Crystal record: Fe6Co4NiPd (C2/m)

This crystal was modelled from Fe3Co2Ni (Cmmm; itself made from CoFe by substitution) by replacing 50% of the Ni by Pd in an ordered pattern.

We optimised the atoms and lattice with plane-wave PBEsol in our DFT code, keeping the symmetry. For comparison we relaxed it with the machine-learned potential PET-OMat-S and r2SCAN (our DFT code).

Computing times, on virtual CPUs of a shared AMD EPYC server
Method | k-points | One run
PBEsol (our DFT code) | 7×7×5 | 2.8 min on 1 CPU
r2SCAN (our DFT code) | 7×7×5 | 82 s on 2 CPUs
SCAN+rVV10 (VASP) | 7×7×5 | not given
PET-OMat-S | n/a | under 1 s on 1 CPU
PBEsol+DMFT (w2dynamics) | 8×8×6 | not given
One run is the wall time to compute the 12-atom cell from scratch, at fixed geometry with those k-points, plus any analysis of its bands, orbitals and charges, which differs between methods. DMFT's k-points and times are for primitive cells, which can have fewer atoms, and one run covers its bands and all the iterations of its loop.

PBEsol: This metal's shear constants change too much with the k-mesh or smearing to give. The density of states is a broadened average over interpolated bands, and can be 20% or more from the value at the Fermi level itself. The spins were started parallel, and another order may lie lower.

data_Fe6Co4NiPd
_symmetry_space_group_name_H-M 'C2/m'
_symmetry_Int_Tables_number 12
_cell_length_a 7.624
_cell_length_b 6.291
_cell_length_c 6.003
_cell_angle_alpha 90
_cell_angle_beta 108.51
_cell_angle_gamma 90
loop_
_atom_site_label
_atom_site_fract_x
_atom_site_fract_y
_atom_site_fract_z
Fe1 0.0858 0.2589 0.3422
Fe2 0.25 0.25 0
Co1 0.3315 0 0.3269
Co2 0.1666 0 0.6687
Pd1 0 0 0
Ni1 0 0.5 0

At 0 K, PBEsol finds it unstable, with imaginary vibration at the zone centre (down to 73i cm⁻¹). In PBEsol it is unstable against its elements.

Property | PBEsol | PET-OMat-S | r2SCAN
Formation energy (eV/atom) | 0.052 | 0.017 | −0.114
Spin moment per atom (μB) | 1.98 | n/a | 2.22
Volume per atom (Å³) | 11.38 | 11.94 | 11.90
Bulk modulus (GPa) | 209 | 169 | 193
Density of states within 0.4 eV of E_F (states/eV per atom) | 0.97 | n/a | 0.76

It has no band gap in PBEsol, and the states at the Fermi level are mainly Fe d and Co d. Local-orbital PBEsol in the program CP2K has no result, as it didn't converge within the allowed steps. The hybrid HSE06 in our DFT code has no result, as it relaxes the crystal to another structure. Dynamical mean-field theory (PBEsol+DMFT in w2dynamics; U = 7.3 eV and J = 0.88 eV on Co d; U = 6.6 eV and J = 0.82 eV on Fe d; U = 8.5 eV and J = 0.93 eV on Ni d; U = 5.1 eV and J = 0.7 eV on Pd d) describes the paramagnet at 600 K. Such results depend on U and J. The paramagnet is a bad metal, in which d electrons of Fe scatter too strongly to form quasiparticles, so it has no mass enhancement. It has unscreened d moments of up to 2.3 μB.